Relaxed structures: La2NiZnS6

Biaxial strain was applied to La2NiZnS6 in the (0001) plane. Positive strain is tensile. The atoms and the rest of the lattice relaxed, so that the only stress is the imposed one.

La2NiZnS6 (R-3), +1% biaxial strain in the (0001) plane, relaxed in PBE (VASP):
{"group": "R-3", "cell": {"a": 6.987, "c": 14.308}, "sites": [["La", "6c", 0, 0, 0.2472], ["Ni", "3a", 0, 0, 0], ["S", "18f", 0.0187, 0.5965, 0.7505], ["Zn", "3b", 0, 0, 0.5]]}

La2NiZnS6 (R-3), +2% biaxial strain in the (0001) plane, relaxed in PBE (VASP):
{"group": "R-3", "cell": {"a": 7.057, "c": 14.147}, "sites": [["La", "6c", 0, 0, 0.2469], ["Ni", "3a", 0, 0, 0], ["S", "18f", 0.0189, 0.5985, 0.7504], ["Zn", "3b", 0, 0, 0.5]]}

La2NiZnS6 (R-3), +3% biaxial strain in the (0001) plane, relaxed in PBE (VASP):
{"group": "R-3", "cell": {"a": 7.126, "c": 13.987}, "sites": [["La", "6c", 0, 0, 0.2467], ["Ni", "3a", 0, 0, 0], ["S", "18f", 0.0192, 0.6004, 0.7504], ["Zn", "3b", 0, 0, 0.5]]}

La2NiZnS6 (R-3), +3% biaxial strain in the (0001) plane, other dimensions held, relaxed in PBE (VASP):
{"group": "R-3", "cell": {"a": 7.126, "c": 14.482}, "sites": [["La", "6c", 0, 0, 0.2437], ["Ni", "3a", 0, 0, 0], ["S", "18f", 0.0215, 0.6003, 0.7509], ["Zn", "3b", 0, 0, 0.5]]}
